Relaxed structures: Ta3Nb2C5

Films of Ta3Nb2C5 with (010) faces were cut to different thicknesses. Each has the bulk's composition, and bare surfaces. The in-plane lattice was held at the bulk's, and all atoms relaxed.

The (010) surface of Ta3Nb2C5 (Immm), 4.4 Å film, relaxed in r2SCAN:
20
Lattice="3.1575 0 0 0 15.8017 0 0 0 15.2243" pbc="T T F"
C 0 0 6.451
C 0 3.197 6.481
C 0 6.332 6.506
C 0 9.47 6.506
C 0 12.604 6.481
Nb 1.579 1.591 6.553
Ta 1.579 4.765 6.621
Ta 1.579 11.037 6.621
Nb 1.579 14.211 6.553
Ta 1.579 7.901 6.656
Ta 0 0 8.568
Ta 0 3.136 8.604
Ta 0 12.665 8.604
C 1.579 1.569 8.718
C 1.579 4.704 8.743
Nb 0 6.31 8.671
Nb 0 9.491 8.671
C 1.579 11.098 8.743
C 1.579 14.233 8.718
C 1.579 7.901 8.773

The (010) surface of Ta3Nb2C5 (Immm), 6.7 Å film, relaxed in r2SCAN:
30
Lattice="3.1575 0 0 0 15.8017 0 0 0 17.4487" pbc="T T F"
C 0 0 6.428
C 0 3.192 6.426
C 0 6.327 6.393
C 0 9.475 6.393
C 0 12.609 6.426
Nb 1.579 1.586 6.637
Ta 1.579 4.753 6.644
Ta 1.579 7.901 6.645
Ta 1.579 11.048 6.644
Nb 1.579 14.216 6.637
Ta 0 0 8.724
C 1.579 1.574 8.724
Ta 0 3.148 8.724
C 1.579 4.719 8.724
Nb 0 6.321 8.724
C 1.579 7.901 8.724
Nb 0 9.481 8.724
C 1.579 11.083 8.724
Ta 0 12.654 8.724
C 1.579 14.228 8.724
Nb 1.579 1.586 10.812
Ta 1.579 4.753 10.804
Ta 1.579 7.901 10.803
Ta 1.579 11.048 10.804
Nb 1.579 14.216 10.812
C 0 0 11.02
C 0 3.192 11.022
C 0 12.609 11.022
C 0 6.327 11.056
C 0 9.475 11.056

The (010) surface of Ta3Nb2C5 (Immm), 8.9 Å film, relaxed in r2SCAN:
40
Lattice="3.1575 0 0 0 15.8017 0 0 0 19.673" pbc="T T F"
C 0 0 6.435
C 0 3.196 6.445
C 0 12.605 6.445
C 0 6.331 6.453
C 0 9.471 6.453
Nb 1.579 1.595 6.596
Ta 1.579 4.76 6.64
Ta 1.579 11.042 6.64
Nb 1.579 14.207 6.596
Ta 1.579 7.901 6.655
C 1.579 1.569 8.634
C 1.579 14.233 8.634
C 1.579 4.71 8.676
C 1.579 7.901 8.688
C 1.579 11.092 8.676
Ta 0 0 8.751
Ta 0 3.136 8.782
Nb 0 6.308 8.829
Nb 0 9.493 8.829
Ta 0 12.666 8.782
Nb 1.579 1.593 10.844
Nb 1.579 14.209 10.844
Ta 1.579 4.765 10.891
Ta 1.579 7.901 10.922
Ta 1.579 11.037 10.891
C 0 0 10.985
C 0 3.191 10.997
C 0 6.332 11.039
C 0 9.47 11.039
C 0 12.611 10.997
Ta 0 0 13.018
Ta 0 3.141 13.033
Ta 0 12.661 13.033
Nb 0 6.306 13.077
Nb 0 9.496 13.077
C 1.579 1.57 13.22
C 1.579 4.705 13.228
C 1.579 7.901 13.238
C 1.579 11.097 13.228
C 1.579 14.232 13.22
